Relaxed structures: BiInS3

Films of BiInS3 with (010) faces were cut to different thicknesses. Each has the bulk's composition, and bare surfaces. Indices refer to the conventional cell of the ordered crystal (P21/m). The in-plane lattice was held at the bulk's, and all atoms relaxed.

BiInS3 (P21/m), relaxed in PBEsol (GPAW):
{"group": "P2_1/m", "cell": {"a": 6.537, "b": 3.872, "c": 9.79, "beta": 91.43}, "sites": [["Bi", "2e", 0.4003, 0.25, 0.6529], ["In", "2e", 0.2447, 0.75, 0.9941], ["S", "2e", 0.0785, 0.25, 0.8532], ["S", "2e", 0.2469, 0.75, 0.4904], ["S", "2e", 0.4228, 0.25, 0.1483]]}

The (010) surface of BiInS3 (P21/m), 3.9 Å film, relaxed in PBEsol (GPAW):
10
Lattice="9.7901 -0.0009 0 -0.1634 6.535 0 0 0 14.9404" pbc="T T F"
S 1.049 6.413 6.03
S 8.15 3.138 6.459
S 4.484 1.649 6.743
Bi 3.343 3.975 6.693
In 0.129 1.556 7.43
In 9.497 4.978 7.51
Bi 6.283 2.56 8.247
S 5.143 4.885 8.198
S 1.477 3.397 8.481
S 8.578 0.121 8.911

The (010) surface of BiInS3 (P21/m), 5.8 Å film, relaxed in PBEsol (GPAW):
15
Lattice="9.7901 -0.0009 0 -0.1634 6.535 0 0 0 16.8759" pbc="T T F"
S 4.87 1.838 6.407
S 1.034 6.198 6.434
S 8.481 3.575 6.508
Bi 3.415 3.801 6.54
In 9.519 1.452 6.769
S 7.933 0.325 8.438
Bi 6.448 2.68 8.439
S 1.701 2.95 8.437
In -0.015 4.911 8.438
S 4.71 5.014 8.441
In 9.519 1.452 10.107
Bi 3.414 3.797 10.337
S 8.481 3.575 10.369
S 1.035 6.198 10.441
S 4.869 1.834 10.468

The (010) surface of BiInS3 (P21/m), 7.7 Å film, relaxed in PBEsol (GPAW):
20
Lattice="9.7901 -0.0009 0 -0.1634 6.535 0 0 0 18.8128" pbc="T T F"
S 0.945 6.39 6.029
S 4.633 1.811 6.289
Bi 3.384 3.978 6.538
S 8.234 3.595 6.571
In 9.694 1.677 7.02
In 0.014 5.133 7.953
Bi 6.262 2.531 8.187
S 1.594 3.106 8.309
S 4.972 4.897 8.303
S 8.305 0.409 8.728
S 1.321 6.125 10.085
S 4.654 1.637 10.509
S 8.033 3.428 10.504
Bi 3.365 4.003 10.626
In 9.612 1.401 10.86
In -0.068 4.858 11.793
S 1.392 2.94 12.241
Bi 6.243 2.556 12.275
S 4.994 4.723 12.523
S 8.682 0.144 12.783
